MoAl4Pt3 (R-3m)

This crystal was built from MoRu4Pt3 (R-3m; itself made from Ru by substitution) by replacing Ru by Al.

Method
Structure relaxed by PBE in the program Quantum ESPRESSO. Relaxed separately: the machine-learned potential SevenNet-l3i5.

Computing times, on virtual CPUs of a shared server
Method | k-points | One run
PBE (Quantum ESPRESSO) | 9×9×9 | 3.7 min on 16 CPUs
SevenNet-l3i5 | n/a | 1 s on 1 CPU
One run is the wall time to compute the 8-atom cell from scratch, at fixed geometry with those k-points, plus any analysis of its bands, orbitals and charges, which differs between methods.

The density of states is a broadened average over interpolated bands, and can be 20% or more from the value at the Fermi level itself.

Structure
Trigonal, R-3m (No. 166, hexagonal axes), with a = 5.826 Å, c = 12.440 Å
Mo 3b (0, 0, 1/2)
Al 9e (0, 1/2, 0), 3a (0, 0, 0)
Pt 9d (0, 1/2, 1/2)

Properties
Property | Method and value
Formation energy (eV/atom) | PBE gives −0.548, SevenNet-l3i5 gives −0.682
Volume per atom (Å³) | PBE gives 15.24, SevenNet-l3i5 gives 15.25
Bulk modulus (GPa) | SevenNet-l3i5 gives 177
Density of states at E_F (states/eV per atom) | PBE gives 0.65

It has no band gap in PBE, and the states at the Fermi level are mainly Mo d and Pt d.

Stability
At 0 K, SevenNet-l3i5 finds no imaginary vibration in a supercell of 64 atoms.